Orthorhombic TaMoRuCo4Rh from first principles

TaMoRuCo4Rh was modelled from TaMoRuCo5 (Amm2; itself made from TaMoCo6 by substitution) by replacing 20% of the Co by Rh in an ordered pattern.

How was it computed?
We optimised the atoms and lattice with plane-wave r2SCAN, keeping the symmetry. We then ran the hybrid HISS+SOC on the result. For comparison we relaxed it with the hybrid HSE06 and PBEsol.

Computing times, on virtual CPUs of a shared AMD EPYC server
Method | k-points | One run
r2SCAN | 10×9×9 | 3.3 min on 1 CPU
PBEsol | 10×9×9 | 2.3 min on 1 CPU
r2SCAN (second run) | 10×9×9 | 2.3 min on 1 CPU
HISS+SOC | 8×7×7 | 14 min on 16 CPUs
HSE06 | 8×7×7 | 2.4 min on 6 CPUs
One run is the wall time to compute the 8-atom cell from scratch, at fixed geometry with those k-points, plus any analysis of its bands, orbitals and charges, which differs between methods.

The properties listed below are for a state with no moment on Co. HSE06 tends to make a metal's bands too wide and its moments too large, so a GGA is often nearer to measurement. HISS+SOC tends to make a metal's bands too wide and its moments too large, so a GGA is often nearer to measurement. HISS is a doubly range-separated hybrid on PBE, with exact exchange only at middle range. The density of states is a broadened average over interpolated bands, and can be 20% or more from the value at the Fermi level itself.

Where are the atoms?
Orthorhombic, Amm2 (No. 38), with a = 4.178 Å, b = 5.253 Å, c = 9.037 Å
Rh 2a (0, 0, 0.840)
Co 4d (0, 0.242, 0.077), 4e (1/2, 0.252, 0.420)
Mo 2a (0, 0, 0.340)
Ru 2b (1/2, 0, 0.164)
Ta 2b (1/2, 0, 0.661)

What does the calculation predict?
Property | Method and value
Formation energy (eV/atom) | r2SCAN gives −0.066, HSE06 gives 0.173, PBEsol gives −0.211
Volume per atom (Å³) | r2SCAN gives 12.40, HSE06 gives 12.21, PBEsol gives 12.26
Density of states within 0.4 eV of E_F (states/eV per atom) | r2SCAN gives 0.80, HSE06 gives 0.47, PBEsol gives 0.91, HISS+SOC gives 0.38

It has no band gap in r2SCAN, and the states at the Fermi level are mainly Co d. It has none in HISS+SOC or HSE06 either.

What is known of its stability?
At 0 K, the machine-learned potential MACE-MPA-0 finds no imaginary vibration in a supercell of 64 atoms.